Relaxed structures from a DFT study of S on O's site in TiO2 (I41/amd)

They can include metastable forms and reference structures, such as a clean host or a free molecule. Learned potentials proposed many of the starting structures, and made any amorphous part.

A periodic cell (O47STi24), relaxed in r2SCAN:
72
Lattice="0 0 9.58 -7.5551 7.5551 0 -9.4438 -1.8888 4.79" pbc="T T T"
Ti -3.754 2.856 1.208
Ti -7.496 6.38 1.266
O -5.662 2.797 1.603
O -9.507 6.271 1.658
O -3.794 2.764 3.206
O -7.562 2.869 3.162
O -7.547 6.506 3.215
O -11.36 6.7 3.204
Ti -5.68 -0.937 3.582
Ti -9.452 2.837 3.555
Ti -5.676 2.824 3.582
Ti -9.471 6.593 3.565
O -1.834 0.959 3.943
O -5.722 0.945 4.004
O -9.356 0.978 4.026
O -13.196 4.728 3.977
O -9.486 4.743 4.009
O -5.622 4.707 3.993
O -5.685 -0.947 5.573
O -5.712 2.824 5.58
O -13.346 2.857 5.558
O -9.428 2.944 5.552
O -9.486 6.642 5.567
S -10.13 -0.94 5.791
Ti -1.887 0.981 5.944
Ti -5.637 0.934 5.98
Ti -13.209 4.723 5.969
Ti -5.66 4.691 5.979
Ti -9.454 4.813 5.987
Ti -9.38 1.184 6.063
O -7.551 0.933 6.397
O -3.788 0.969 6.367
O -15.118 4.747 6.391
O -11.346 4.727 6.391
O -7.56 4.771 6.383
O -11.389 1.31 6.454
O -1.904 0.941 7.892
O -5.649 0.913 7.975
O -9.434 1.028 8.002
O -13.228 4.726 7.958
O -9.452 4.731 7.979
O -5.667 4.685 7.957
Ti -7.558 4.719 8.346
Ti -7.534 0.935 8.384
Ti -3.756 0.946 8.387
Ti -11.349 0.971 8.37
Ti -15.102 4.717 8.398
Ti -11.348 4.726 8.388
O -7.575 -0.963 8.782
O -7.517 2.801 8.762
O -3.754 2.827 8.802
O -11.341 2.857 8.806
O -11.312 6.617 8.804
O -7.471 6.582 8.815
O -7.554 4.612 10.329
O -7.565 0.913 10.366
O -3.679 0.948 10.391
O -11.357 0.957 10.358
O -15.095 4.705 10.371
O -11.456 4.712 10.364
Ti -7.557 -0.982 10.775
Ti -11.347 2.85 10.775
Ti -7.541 2.757 10.771
Ti -11.324 6.599 10.791
O -9.448 -0.944 11.151
O -5.676 -0.927 11.183
O -13.233 2.8 11.184
O -9.454 2.832 11.169
O -7.573 -0.966 12.759
O -11.341 2.82 12.769
Ti -9.452 -0.943 13.149
Ti -13.235 2.829 13.17

A periodic cell (O47STi24, charge +2), relaxed in r2SCAN:
72
Lattice="0 0 9.58 -7.5551 7.5551 0 -9.4438 -1.8888 4.79" pbc="T T T"
S -1.043 0.78 0.929
Ti -3.792 2.887 1.214
Ti -7.342 6.357 1.218
O -9.335 6.921 1.478
O -5.681 2.875 1.618
O -11.26 6.603 3.106
O -7.57 2.7 3.202
O -3.795 2.771 3.201
O -7.53 6.504 3.159
Ti -5.658 -0.954 3.589
Ti -5.675 2.81 3.6
Ti -9.434 2.933 3.579
Ti -9.411 6.682 3.631
O -1.854 0.987 3.942
O -9.422 4.733 3.921
O -5.648 0.919 3.993
O -13.132 4.724 3.976
O -5.633 4.699 3.991
O -9.457 0.64 4.327
O -9.449 6.642 5.526
O -5.641 -0.955 5.559
O -5.721 2.817 5.58
O -13.34 2.867 5.551
O -9.342 2.93 5.554
Ti -1.951 1.034 5.948
Ti -5.69 0.924 5.974
Ti -13.131 4.722 5.968
Ti -5.619 4.684 5.98
Ti -9.397 4.819 6.019
Ti -9.455 1.208 6.121
O -3.812 0.998 6.342
O -7.586 0.875 6.416
O -11.288 4.717 6.39
O -15.044 4.798 6.387
O -7.527 4.772 6.389
O -11.386 1.349 6.475
O -1.931 0.834 7.84
O -5.665 0.926 7.963
O -9.459 0.983 8.04
O -5.635 4.625 7.958
O -13.188 4.715 7.972
O -9.412 4.765 7.955
Ti -7.543 0.891 8.377
Ti -11.373 1.035 8.396
Ti -3.79 0.982 8.357
Ti -7.513 4.633 8.351
Ti -15.063 4.703 8.415
Ti -11.315 4.769 8.4
O -7.571 -0.977 8.784
O -7.533 2.785 8.78
O -3.702 2.837 8.792
O -11.329 2.894 8.839
O -7.36 6.533 8.814
O -11.351 6.639 8.784
O -7.541 0.893 10.371
O -11.358 0.984 10.383
O -3.804 0.993 10.37
O -7.634 4.613 10.367
O -15.095 4.699 10.367
O -11.211 4.779 10.399
Ti -7.587 -0.986 10.774
Ti -7.543 2.715 10.793
Ti -11.302 2.887 10.797
Ti -11.44 6.662 10.754
O -9.452 -0.939 11.154
O -5.671 -0.934 11.159
O -9.431 2.796 11.205
O -13.19 2.891 11.182
O -7.54 -0.996 12.748
O -11.297 2.768 12.799
Ti -9.464 -1.096 13.081
Ti -13.201 2.829 13.165

A periodic cell (O47STi24, charge +4), relaxed in r2SCAN:
72
Lattice="0 0 9.58 -7.5551 7.5551 0 -9.4438 -1.8888 4.79" pbc="T T T"
S -1.286 0.947 0.911
Ti -3.943 2.844 1.167
Ti -7.336 6.359 1.273
O -9.393 7.137 1.531
O -5.705 2.912 1.596
O -3.716 2.882 3.099
O -11.26 6.557 3.099
O -7.547 2.732 3.207
O -7.551 6.541 3.162
Ti -5.651 -0.979 3.604
Ti -5.656 2.83 3.615
Ti -9.447 2.864 3.591
Ti -9.423 6.623 3.668
O -5.579 0.93 3.961
O -1.852 0.961 3.975
O -13.162 4.706 4.006
O -9.393 4.703 3.983
O -5.634 4.709 4.007
O -9.435 0.82 4.186
O -5.643 -0.969 5.553
O -13.074 2.803 5.596
O -5.696 2.82 5.571
O -9.457 2.894 5.625
O -9.431 6.628 5.554
Ti -5.627 0.911 5.927
Ti -1.952 0.984 5.954
Ti -13.096 4.698 5.981
Ti -5.632 4.692 6.002
Ti -9.383 4.797 6.034
Ti -9.27 1.179 6.079
O -11.277 0.427 6.317
O -3.804 0.949 6.326
O -7.536 0.827 6.374
O -15.024 4.692 6.386
O -7.52 4.742 6.424
O -11.269 4.762 6.412
O -1.93 0.93 7.829
O -5.681 0.946 7.934
O -9.46 1.049 7.973
O -13.182 4.731 7.989
O -5.648 4.748 8.007
O -9.392 4.797 7.985
Ti -3.81 0.957 8.343
Ti -7.512 0.904 8.409
Ti -15.032 4.695 8.421
Ti -7.516 4.673 8.391
Ti -11.288 4.756 8.395
Ti -11.337 0.976 8.491
O -7.584 -0.959 8.773
O -7.538 2.84 8.793
O -3.768 2.83 8.766
O -11.305 2.873 8.801
O -11.312 6.633 8.778
O -7.503 6.747 8.976
O -3.954 0.959 10.325
O -7.517 0.912 10.357
O -11.367 0.971 10.365
O -15.109 4.704 10.369
O -7.639 4.658 10.416
O -11.195 4.768 10.396
Ti -11.473 6.644 10.743
Ti -7.56 -0.997 10.758
Ti -7.604 2.727 10.808
Ti -11.332 2.911 10.785
O -9.44 -0.917 11.143
O -5.683 -0.99 11.162
O -9.441 2.773 11.212
O -13.196 2.871 11.189
O -7.542 -0.955 12.747
O -11.3 2.796 12.774
Ti -9.449 -0.935 13.014
Ti -13.19 2.823 13.174

A periodic cell (O47STi24, charge +1, atomic moments summing to 0.8 μB), relaxed in r2SCAN:
72
Lattice="0 0 9.58 -7.5551 7.5551 0 -9.4438 -1.8888 4.79" pbc="T T T"
Ti -3.782 2.875 1.204
Ti -7.409 6.35 1.26
O -5.677 2.84 1.606
O -9.434 6.574 1.571
O -7.567 2.809 3.175
O -3.803 2.764 3.201
O -7.529 6.47 3.199
O -11.325 6.639 3.166
Ti -5.663 -0.942 3.583
Ti -9.451 2.796 3.569
Ti -5.684 2.821 3.591
Ti -9.449 6.602 3.594
O -5.692 0.935 3.998
O -1.844 0.968 3.95
O -13.184 4.729 3.977
O -9.468 4.726 3.971
O -5.616 4.701 3.998
O -9.4 0.898 4.113
O -9.479 6.642 5.545
O -5.661 -0.95 5.565
O -5.735 2.819 5.586
O -13.343 2.864 5.556
O -9.379 2.935 5.566
S -10.237 -1.02 5.809
Ti -1.928 0.999 5.946
Ti -5.68 0.926 5.978
Ti -13.168 4.725 5.969
Ti -5.65 4.686 5.98
Ti -9.433 4.817 5.979
Ti -9.446 1.202 6.101
O -7.593 0.871 6.398
O -3.808 0.974 6.357
O -11.32 4.718 6.391
O -15.079 4.776 6.389
O -7.552 4.786 6.381
O -11.397 1.315 6.46
O -1.922 0.906 7.885
O -5.673 0.924 7.964
O -9.461 1.032 8.022
O -13.209 4.728 7.966
O -9.44 4.748 7.963
O -5.661 4.664 7.956
Ti -7.551 4.692 8.341
Ti -7.548 0.923 8.377
Ti -11.38 0.986 8.394
Ti -3.779 0.968 8.366
Ti -15.079 4.715 8.414
Ti -11.328 4.739 8.394
O -7.591 -0.967 8.783
O -7.522 2.799 8.762
O -3.751 2.837 8.792
O -11.36 2.875 8.828
O -11.351 6.63 8.793
O -7.417 6.574 8.814
O -7.638 4.607 10.338
O -7.558 0.905 10.362
O -11.374 0.963 10.372
O -3.733 0.977 10.375
O -15.094 4.708 10.372
O -11.305 4.745 10.391
Ti -7.563 -0.981 10.772
Ti -7.547 2.739 10.775
Ti -11.333 2.869 10.79
Ti -11.372 6.643 10.761
O -9.457 -0.949 11.161
O -5.672 -0.926 11.169
O -9.45 2.77 11.193
O -13.219 2.85 11.18
O -7.563 -0.962 12.757
O -11.331 2.805 12.785
Ti -9.456 -1.004 13.099
Ti -13.231 2.837 13.165

A periodic cell (O47STi24, charge +3, atomic moments summing to 0.8 μB), relaxed in r2SCAN:
72
Lattice="0 0 9.58 -7.5551 7.5551 0 -9.4438 -1.8888 4.79" pbc="T T T"
S -1.27 0.757 0.954
Ti -3.841 2.853 1.201
Ti -7.331 6.363 1.26
O -9.384 6.866 1.432
O -5.689 2.874 1.615
O -11.27 6.587 3.093
O -7.568 2.708 3.202
O -3.777 2.839 3.177
O -7.551 6.54 3.159
Ti -5.661 -0.961 3.605
Ti -5.669 2.818 3.605
Ti -9.441 2.903 3.575
Ti -9.436 6.647 3.657
O -1.868 0.971 3.936
O -9.418 4.718 3.95
O -5.623 0.925 3.983
O -13.145 4.714 3.99
O -5.657 4.706 3.999
O -9.458 0.731 4.257
O -9.462 6.643 5.536
O -5.626 -0.961 5.559
O -13.23 2.837 5.58
O -5.735 2.82 5.583
O -9.351 2.933 5.592
Ti -1.972 1.024 5.949
Ti -5.68 0.921 5.959
Ti -13.114 4.711 5.971
Ti -5.631 4.686 5.992
Ti -9.39 4.822 6.039
Ti -9.371 1.222 6.086
O -3.816 0.987 6.337
O -7.571 0.812 6.395
O -11.319 1.03 6.389
O -11.279 4.719 6.4
O -15.031 4.772 6.392
O -7.526 4.788 6.416
O -1.935 0.886 7.842
O -5.679 0.951 7.949
O -9.438 1.012 8.016
O -13.191 4.709 7.982
O -5.646 4.708 7.987
O -9.406 4.799 7.977
Ti -7.542 0.907 8.391
Ti -11.349 1.004 8.398
Ti -3.812 0.971 8.354
Ti -15.048 4.698 8.426
Ti -11.31 4.749 8.395
Ti -7.515 4.673 8.381
O -7.567 -0.967 8.785
O -7.536 2.826 8.782
O -3.751 2.828 8.788
O -11.308 2.868 8.803
O -11.36 6.629 8.774
O -7.441 6.66 8.902
O -7.546 0.907 10.363
O -11.348 0.972 10.363
O -3.885 0.962 10.367
O -7.599 4.64 10.395
O -15.1 4.702 10.37
O -11.25 4.751 10.386
Ti -11.492 6.621 10.734
Ti -7.582 -0.988 10.755
Ti -7.56 2.724 10.801
Ti -11.322 2.868 10.788
O -9.453 -0.936 11.149
O -5.7 -0.966 11.166
O -9.438 2.814 11.206
O -13.201 2.857 11.186
O -7.547 -0.967 12.756
O -11.304 2.764 12.784
Ti -9.451 -0.995 13.032
Ti -13.202 2.824 13.174

A periodic cell (O47STi24, charge +6), relaxed in r2SCAN:
72
Lattice="0 0 9.58 -7.5551 7.5551 0 -9.4438 -1.8888 4.79" pbc="T T T"
S -1.908 0.957 0.809
Ti -3.992 3.016 1.187
Ti -7.33 6.322 1.273
O -5.716 2.856 1.571
O -9.246 7.21 1.583
O -3.705 2.881 3.079
O -11.233 6.563 3.088
O -7.547 2.733 3.193
O -7.545 6.491 3.175
Ti -5.637 -0.971 3.587
Ti -5.673 2.83 3.622
Ti -9.449 2.89 3.599
Ti -9.397 6.627 3.704
O -5.567 0.935 3.952
O -1.846 0.959 3.988
O -13.136 4.709 3.984
O -9.428 4.703 3.982
O -5.6 4.698 4.004
O -9.428 0.769 4.231
O -5.64 -0.951 5.526
O -5.73 2.819 5.571
O -13.081 2.855 5.605
O -9.442 2.918 5.624
O -9.423 6.63 5.576
Ti -5.679 0.94 5.894
Ti -1.898 0.97 5.957
Ti -5.646 4.711 6.001
Ti -13.111 4.774 5.979
Ti -9.262 1.216 6.064
Ti -9.383 4.807 6.056
O -3.814 0.946 6.301
O -11.132 0.359 6.387
O -7.552 0.764 6.363
O -15.019 4.697 6.393
O -7.521 4.73 6.418
O -11.272 4.772 6.422
O -1.919 0.967 7.831
O -5.702 0.931 7.929
O -9.461 1.078 7.973
O -13.174 4.773 7.984
O -9.388 4.846 8
O -5.651 4.777 8.013
Ti -3.857 0.953 8.175
Ti -7.554 0.868 8.405
Ti -7.51 4.609 8.381
Ti -15.026 4.679 8.412
Ti -11.291 4.754 8.368
Ti -11.341 0.986 8.507
O -7.616 -0.978 8.762
O -7.537 2.819 8.759
O -3.837 2.785 8.828
O -11.319 2.878 8.804
O -11.331 6.68 8.839
O -7.492 6.877 9.072
O -7.54 0.904 10.342
O -11.37 0.962 10.372
O -7.629 4.636 10.387
O -15.069 4.699 10.37
O -11.19 4.719 10.412
O -3.461 0.963 10.451
Ti -7.566 -1.006 10.739
Ti -7.635 2.706 10.8
Ti -11.339 2.838 10.805
Ti -11.485 6.461 10.779
O -9.431 -0.934 11.115
O -5.66 -0.912 11.113
O -13.202 2.837 11.203
O -9.453 2.774 11.219
O -7.51 -0.945 12.71
O -11.304 2.731 12.789
Ti -9.414 -0.92 13
Ti -13.196 2.831 13.151

A periodic cell (O47STi24, charge +6), relaxed in r2SCAN:
72
Lattice="0 0 9.58 -7.5551 7.5551 0 -9.4438 -1.8888 4.79" pbc="T T T"
Ti -3.827 2.745 1.184
Ti -7.668 6.29 1.282
O -5.712 2.729 1.624
O -9.435 6.747 1.588
O -7.595 2.642 3.2
O -3.813 2.828 3.184
O -7.539 6.545 3.177
O -11.299 6.604 3.204
Ti -5.583 -0.98 3.535
Ti -5.665 2.741 3.564
Ti -9.476 2.925 3.587
Ti -9.418 6.691 3.606
O -1.84 0.978 3.995
O -5.733 4.643 3.993
O -9.401 4.726 3.962
O -5.606 0.88 4.1
O -13.121 4.763 4.091
O -9.497 0.733 4.239
O -13.258 2.773 5.609
O -9.483 2.934 5.604
O -5.693 2.897 5.636
O -9.43 6.65 5.554
O -6.147 -0.957 5.823
Ti -1.954 0.998 5.959
Ti -5.581 1.133 6.021
Ti -9.61 1.224 6.037
Ti -13.083 4.523 6.001
Ti -5.651 4.777 6.042
Ti -9.42 4.858 6.003
S -7.636 -0.97 6.348
O -7.597 0.848 6.312
O -15.113 4.78 6.322
O -3.813 0.817 6.367
O -11.384 0.866 6.392
O -11.313 4.818 6.394
O -7.541 4.832 6.429
O -7.555 -0.957 7.889
O -1.965 0.931 7.963
O -9.468 1.015 7.956
O -5.716 1.041 7.956
O -13.223 4.595 7.964
O -9.436 4.814 7.981
O -5.679 4.844 7.991
Ti -3.845 0.91 8.402
Ti -11.384 0.977 8.404
Ti -7.591 1.139 8.365
Ti -15.071 4.504 8.385
Ti -11.324 4.721 8.418
Ti -7.567 4.787 8.366
O -11.305 2.841 8.803
O -3.821 2.832 8.778
O -7.574 2.9 8.758
O -11.43 6.596 8.804
O -7.584 6.731 9.014
O -7.575 0.783 10.212
O -15.106 4.851 10.227
O -3.837 0.914 10.355
O -11.453 0.953 10.382
O -7.603 4.58 10.444
O -11.269 4.722 10.396
Ti -11.345 2.841 10.786
Ti -11.31 6.584 10.768
Ti -7.596 2.674 10.854
Ti -7.555 -0.971 10.979
O -5.658 -0.957 11.236
O -9.48 -0.917 11.194
O -9.458 2.734 11.205
O -13.239 2.921 11.201
O -7.571 -0.987 12.8
O -11.337 2.786 12.789
Ti -9.573 -0.954 13.057
Ti -13.213 2.797 13.173

A periodic cell (O95STi48), relaxed in r2SCAN:
144
Lattice="0 -7.5551 9.58 0 7.5551 9.58 -11.3326 -7.5551 0" pbc="T T T"
O -3.891 -2.855 0.772
Ti -7.537 -4.723 1.19
O -5.676 -4.756 1.6
O -1.946 -1.306 1.677
O -11.322 -8.6 3.225
O -7.554 -4.718 3.183
O -3.786 -4.723 3.172
O -3.794 -0.867 3.218
Ti -9.431 -8.496 3.614
Ti -9.43 -4.714 3.614
Ti -5.665 -4.722 3.593
Ti -1.914 -0.978 3.595
O -9.464 -6.606 3.988
O -5.663 -6.609 4.001
O -1.933 -2.853 4.024
O -5.659 -2.829 3.991
O -1.839 0.943 3.971
O -9.421 -8.495 5.58
O -9.421 -4.716 5.579
O -5.669 -4.719 5.575
O -1.889 -4.731 5.576
O -1.905 -0.952 5.586
O -5.668 -0.943 5.583
O -1.906 2.839 5.583
Ti -9.427 -10.391 5.982
Ti -9.425 -6.605 5.985
Ti -5.653 -6.609 5.988
Ti -9.427 -2.818 5.981
Ti -5.663 -2.829 5.979
Ti -1.902 -2.845 5.99
Ti -1.893 0.94 5.954
O -11.33 -10.386 6.373
O -11.325 -6.608 6.354
O -7.54 -6.608 6.392
O -3.783 -6.607 6.394
O -11.329 -2.831 6.373
O -7.547 -2.821 6.388
O -3.782 -2.842 6.395
O -3.783 0.945 6.368
O -1.899 -6.614 7.919
O -1.89 0.946 7.937
O -9.428 -10.364 7.956
O -9.43 -6.608 7.956
O -5.652 -6.61 7.984
O -9.428 -2.852 7.957
O -1.888 -2.859 7.979
O -5.666 -2.838 7.969
O -5.665 0.945 7.973
O -1.887 4.748 7.978
Ti -11.328 -10.386 8.333
Ti -11.327 -2.834 8.335
Ti 0 0.945 8.317
Ti -7.55 -10.385 8.38
Ti -7.54 -6.611 8.38
Ti -3.76 -6.608 8.398
Ti -7.549 -2.837 8.381
Ti -3.786 -2.832 8.385
Ti -7.555 0.944 8.379
Ti -3.77 0.948 8.359
O -11.324 -8.479 8.745
O -11.323 -4.74 8.746
O -11.241 -12.251 8.82
O -7.545 -8.498 8.788
O -3.759 -8.492 8.812
O -7.545 -4.722 8.788
O -3.758 -4.725 8.81
O -11.24 -0.97 8.821
O -7.548 -0.946 8.786
O -3.75 -0.94 8.766
O -3.753 2.834 8.768
O -11.314 -10.281 10.324
O -11.322 -2.938 10.325
O -3.893 -2.805 10.35
O -3.788 0.947 10.346
O -0.027 0.945 10.332
O -7.558 -10.388 10.371
O -7.542 -6.611 10.366
O -3.679 -6.608 10.409
O -7.557 -2.833 10.371
O -7.585 0.945 10.367
S -0.687 -6.609 10.601
Ti -7.548 -8.497 10.776
Ti -3.76 -8.52 10.798
Ti -7.546 -4.726 10.776
Ti -3.757 -4.693 10.795
Ti -7.533 -0.943 10.771
Ti -3.776 -0.935 10.759
Ti -0.003 -0.886 10.765
Ti -3.784 2.833 10.762
Ti -0.003 2.777 10.766
Ti -11.277 -12.044 10.857
Ti -11.274 -1.174 10.858
O -9.443 -12.267 11.186
O -9.445 -8.463 11.179
O -5.666 -8.496 11.192
O -9.446 -4.756 11.178
O -5.664 -4.725 11.191
O -9.443 -0.951 11.187
O -5.673 -0.905 11.179
O -1.898 -0.948 11.171
O -1.899 2.833 11.172
O -1.944 -4.359 11.255
O -11.322 -12.173 12.803
O -7.564 -8.499 12.761
O -3.793 -4.795 12.796
O -7.564 -4.717 12.76
O -7.554 -0.942 12.763
O -3.783 -0.94 12.75
O -0.008 -0.942 12.753
O -0.008 2.838 12.753
Ti -9.45 -8.489 13.165
Ti -5.681 -8.489 13.175
Ti -9.449 -4.722 13.165
Ti -5.678 -4.725 13.173
Ti -1.913 -4.702 13.178
Ti -5.664 -0.94 13.17
Ti -1.901 -0.947 13.167
Ti -1.9 2.822 13.161
O -9.419 -10.374 13.576
O -9.448 -6.606 13.578
O -5.724 -6.608 13.587
O -9.416 -2.838 13.577
O -5.659 -2.831 13.571
O -1.928 -2.815 13.603
O -1.902 0.944 13.555
O -9.447 -8.492 15.159
O -9.446 -4.719 15.158
O -5.667 -4.718 15.162
O -5.666 -0.942 15.155
O -1.889 -0.938 15.154
Ti -9.449 -6.605 15.567
Ti -5.674 -6.607 15.566
Ti -5.662 -2.832 15.559
Ti -1.901 -2.827 15.569
Ti -1.895 0.944 15.554
O -7.561 -6.607 15.978
O -7.546 -2.838 15.967
O -3.78 -2.821 15.976
O 0 0.946 15.962
O -5.667 -2.825 17.549
O -9.444 -6.611 17.559
Ti -11.329 -6.61 17.951
Ti -3.786 -2.829 17.964
O -7.549 -4.72 18.366

A periodic cell (O95STi48, charge +2), relaxed in r2SCAN:
144
Lattice="0 -7.5551 9.58 0 7.5551 9.58 -11.3326 -7.5551 0" pbc="T T T"
O -3.68 -2.791 0.808
Ti -7.566 -4.736 1.198
O -1.792 -0.635 1.484
O -5.673 -4.682 1.587
O -3.713 -0.958 3.116
O -11.321 -8.603 3.165
O -7.56 -4.727 3.184
O -3.785 -4.71 3.175
Ti -9.432 -4.74 3.615
Ti -5.668 -4.717 3.581
Ti -5.652 -0.947 3.609
Ti -9.404 -8.512 3.651
Ti -1.863 -0.926 3.692
O -9.459 -6.628 4.006
O -5.67 -6.609 3.987
O -5.644 -2.828 3.987
O -1.891 -2.832 3.989
O -1.865 0.962 3.997
O -9.446 -8.515 5.595
O -9.423 -4.73 5.59
O -5.697 -4.712 5.565
O -1.882 -4.723 5.56
O -5.642 -0.947 5.566
O -1.879 -0.94 5.582
O -1.922 2.858 5.614
Ti -9.432 -10.423 5.995
Ti -9.435 -6.611 5.994
Ti -5.693 -6.603 5.961
Ti -1.892 -2.871 5.987
Ti -9.418 -2.84 5.979
Ti -5.661 -2.839 5.979
Ti -1.913 0.99 5.991
O -11.331 -10.398 6.406
O -7.565 -6.622 6.391
O -3.818 -6.565 6.35
O -7.543 -2.806 6.385
O -3.764 -2.826 6.391
O -3.784 0.945 6.384
O -0.005 0.948 6.373
O 0.001 4.712 6.381
O -1.939 -6.69 7.855
O -9.462 -10.487 7.988
O -9.446 -6.623 7.972
O -5.677 -6.604 7.963
O -9.426 -2.89 7.96
O -1.869 -2.916 7.988
O -5.658 -2.844 7.964
O -5.668 0.942 7.971
O -1.896 0.966 7.961
O -1.88 4.784 7.982
Ti -11.321 -2.89 8.316
Ti -0.005 0.95 8.316
Ti -7.554 -10.403 8.395
Ti -7.553 -6.616 8.387
Ti -3.804 -6.572 8.353
Ti -7.546 -2.84 8.378
Ti -3.783 -2.82 8.378
Ti 0 -2.786 8.367
Ti -7.565 0.942 8.377
Ti -3.792 0.962 8.379
O -0.015 -0.964 8.741
O -7.581 -8.51 8.791
O -3.819 -8.468 8.788
O -11.323 -4.748 8.761
O -7.546 -4.728 8.788
O -3.742 -4.712 8.794
O -11.151 -0.998 8.807
O -7.548 -0.948 8.784
O -3.73 -0.93 8.766
O -3.776 2.861 8.789
O -0.032 -4.973 9.084
O -3.893 -2.796 10.341
O -0.011 0.926 10.331
O -7.61 -10.396 10.381
O -11.23 -10.311 10.358
O -7.544 -6.614 10.369
O -3.803 -6.564 10.378
O -7.57 -2.83 10.366
O -7.544 0.943 10.367
O -3.794 0.959 10.359
O -0.083 4.628 10.357
S -1.06 -6.785 10.523
Ti -3.904 -8.463 10.747
Ti -7.602 -8.503 10.769
Ti -7.556 -4.723 10.77
Ti -3.802 -4.666 10.796
Ti -11.122 -1.187 10.798
Ti -7.474 -0.944 10.761
Ti -3.763 -0.924 10.757
Ti -0.005 -0.879 10.807
Ti -0.004 2.762 10.792
Ti -3.784 2.853 10.767
Ti -0.014 -4.466 10.924
O -9.479 -12.347 11.213
O -9.447 -8.454 11.193
O -5.685 -8.502 11.164
O -9.451 -4.729 11.175
O -5.679 -4.682 11.195
O -1.887 -0.975 11.162
O -9.387 -0.885 11.181
O -5.653 -0.915 11.186
O -1.894 2.789 11.176
O -1.947 -4.344 11.272
O -3.774 -0.943 12.749
O -7.538 -8.512 12.766
O -3.805 -4.788 12.787
O -7.566 -4.74 12.764
O -0.019 -4.686 12.843
O -7.544 -0.971 12.771
O -0.001 -0.948 12.754
O -0.003 2.821 12.753
Ti -1.903 2.838 13.149
Ti -9.425 -8.505 13.188
Ti -9.443 -4.734 13.169
Ti -5.69 -4.724 13.185
Ti -1.941 -4.667 13.204
Ti -5.653 -0.951 13.189
Ti -1.903 -0.935 13.167
O -1.907 0.945 13.53
O -9.432 -10.394 13.574
O -9.445 -6.619 13.576
O -5.666 -6.621 13.576
O -9.428 -2.85 13.586
O -5.651 -2.838 13.59
O -1.926 -2.81 13.614
O -1.899 -0.931 15.144
O -9.452 -8.506 15.161
O -9.446 -4.735 15.158
O -5.682 -4.723 15.169
O -5.673 -0.945 15.159
Ti -1.943 0.949 15.522
Ti -9.432 -6.616 15.564
Ti -5.671 -6.609 15.564
Ti -5.671 -2.833 15.578
Ti -1.909 -2.802 15.583
O -0.013 0.939 15.945
O -7.555 -6.628 15.969
O -7.56 -2.829 15.988
O -3.786 -2.815 15.991
O -9.454 -6.606 17.544
O -5.671 -2.831 17.576
Ti -0.031 0.826 17.856
Ti -3.776 -2.805 17.972
O -7.546 -4.731 18.373
